Relaxed structures: MgTi2O4

In MgTi2O4, one Mg atom in 4 was replaced by Fe or Cu. All runs used one cell of 28 atoms, in which the atoms and the lattice relaxed.

MgTi2O4 (I41/amd), relaxed in r2SCAN:
{"group": "I4_1/amd", "origin": 2, "cell": {"a": 5.978, "c": 8.454}, "sites": [["Mg", "4a", 0, 0.25, 0.875], ["O", "16h", 0, 0.0166, 0.2583], ["Ti", "8d", 0, 0, 0.5]]}

MgTi2O4 (I41/amd), relaxed in PBEsol:
{"group": "I4_1/amd", "origin": 2, "cell": {"a": 5.959, "c": 8.426}, "sites": [["Mg", "4a", 0, 0.25, 0.875], ["O", "16h", 0, 0.0169, 0.2585], ["Ti", "8d", 0, 0, 0.5]]}

MgTi2O4 (I41/amd), relaxed in r2SCAN+rVV10:
{"group": "I4_1/amd", "origin": 2, "cell": {"a": 5.965, "c": 8.435}, "sites": [["Mg", "4a", 0, 0.25, 0.875], ["O", "16h", 0, 0.0163, 0.2582], ["Ti", "8d", 0, 0, 0.5]]}

MgTi2O4 (started in I41/amd), relaxed in HSEsol:
{"group": "Fd-3m", "origin": 2, "cell": {"a": 8.382}, "sites": [["Mg", "8a", 0.125, 0.125, 0.125], ["O", "32e", 0.0096, 0.0096, 0.7404], ["Ti", "16d", 0, 0, 0.5]]}

MgTi2O4 (I41/amd), relaxed in HSE06:
{"group": "I4_1/amd", "origin": 2, "cell": {"a": 5.968, "c": 8.444}, "sites": [["Mg", "4a", 0, 0.25, 0.875], ["O", "16h", 0, 0.019, 0.2597], ["Ti", "8d", 0, 0, 0.5]]}

Fe substituting for Mg in MgTi2O4 (I41/amd), 1 in 4, spin-polarized, relaxed in PBEsol (doubtful):
{"group": "P-4m2", "cell": {"a": 5.953, "c": 8.405}, "sites": [["Fe", "1c", 0.5, 0.5, 0.5], ["Mg", "1a", 0, 0, 0], ["Mg", "2g", 0, 0.5, 0.7482], ["O", "4j", 0, 0.2283, 0.6158], ["O", "4j", 0, 0.2654, 0.1324], ["O", "4k", 0.2374, 0.5, 0.3695], ["O", "4k", 0.2687, 0.5, 0.8856], ["Ti", "4j", 0, 0.2577, 0.3737], ["Ti", "4k", 0.2471, 0.5, 0.1289]]}

Fe substituting for Mg in MgTi2O4 (I41/amd), 1 in 4, spin-polarized, relaxed in r2SCAN+rVV10:
{"group": "P-4m2", "cell": {"a": 5.935, "c": 8.559}, "sites": [["Fe", "1c", 0.5, 0.5, 0.5], ["Mg", "1a", 0, 0, 0], ["Mg", "2g", 0, 0.5, 0.7432], ["O", "4j", 0, 0.2305, 0.613], ["O", "4j", 0, 0.2671, 0.136], ["O", "4k", 0.245, 0.5, 0.3587], ["O", "4k", 0.2593, 0.5, 0.8833], ["Ti", "4j", 0, 0.2615, 0.376], ["Ti", "4k", 0.2553, 0.5, 0.1201]]}

Cu substituting for Mg in MgTi2O4 (I41/amd), 1 in 4, relaxed in r2SCAN (doubtful: the cells may differ in a second way, such as a distortion that only some of them made, so their differences needn't come from the stated change):
{"group": "P-4m2", "cell": {"a": 5.958, "c": 8.47}, "sites": [["Cu", "1c", 0.5, 0.5, 0.5], ["Mg", "1a", 0, 0, 0], ["Mg", "2g", 0, 0.5, 0.7338], ["O", "4j", 0, 0.2273, 0.6083], ["O", "4j", 0, 0.2681, 0.1356], ["O", "4k", 0.2276, 0.5, 0.3597], ["O", "4k", 0.2546, 0.5, 0.8742], ["Ti", "4j", 0, 0.2574, 0.3694], ["Ti", "4k", 0.267, 0.5, 0.1146]]}

Cu substituting for Mg in MgTi2O4 (I41/amd), 1 in 4, relaxed in PBEsol:
{"group": "P-4m2", "cell": {"a": 5.95, "c": 8.434}, "sites": [["Cu", "1c", 0.5, 0.5, 0.5], ["Mg", "1a", 0, 0, 0], ["Mg", "2g", 0, 0.5, 0.7428], ["O", "4j", 0, 0.2279, 0.6132], ["O", "4j", 0, 0.2673, 0.1341], ["O", "4k", 0.2297, 0.5, 0.3629], ["O", "4k", 0.2644, 0.5, 0.8824], ["Ti", "4j", 0, 0.2561, 0.3736], ["Ti", "4k", 0.2529, 0.5, 0.1241]]}

Cu substituting for Mg in MgTi2O4 (I41/amd), 1 in 4, relaxed in r2SCAN+rVV10 (doubtful: the cells may differ in a second way, such as a distortion that only some of them made, so their differences needn't come from the stated change):
{"group": "P-4m2", "cell": {"a": 5.944, "c": 8.452}, "sites": [["Cu", "1c", 0.5, 0.5, 0.5], ["Mg", "1a", 0, 0, 0], ["Mg", "2g", 0, 0.5, 0.7336], ["O", "4j", 0, 0.2273, 0.6085], ["O", "4j", 0, 0.268, 0.1351], ["O", "4k", 0.228, 0.5, 0.3597], ["O", "4k", 0.2545, 0.5, 0.874], ["Ti", "4j", 0, 0.2574, 0.3692], ["Ti", "4k", 0.2665, 0.5, 0.1145]]}

Cu substituting for Mg in MgTi2O4 (I41/amd), 1 in 4, relaxed in HSE06 (doubtful: the cells may differ in a second way, such as a distortion that only some of them made, so their differences needn't come from the stated change):
{"group": "P-4m2", "cell": {"a": 5.934, "c": 8.508}, "sites": [["Cu", "1c", 0.5, 0.5, 0.5], ["Mg", "1a", 0, 0, 0], ["Mg", "2g", 0, 0.5, 0.7316], ["O", "4j", 0, 0.2291, 0.6046], ["O", "4j", 0, 0.2683, 0.1366], ["O", "4k", 0.2293, 0.5, 0.3524], ["O", "4k", 0.2575, 0.5, 0.8713], ["Ti", "4j", 0, 0.2624, 0.3703], ["Ti", "4k", 0.2683, 0.5, 0.1112]]}
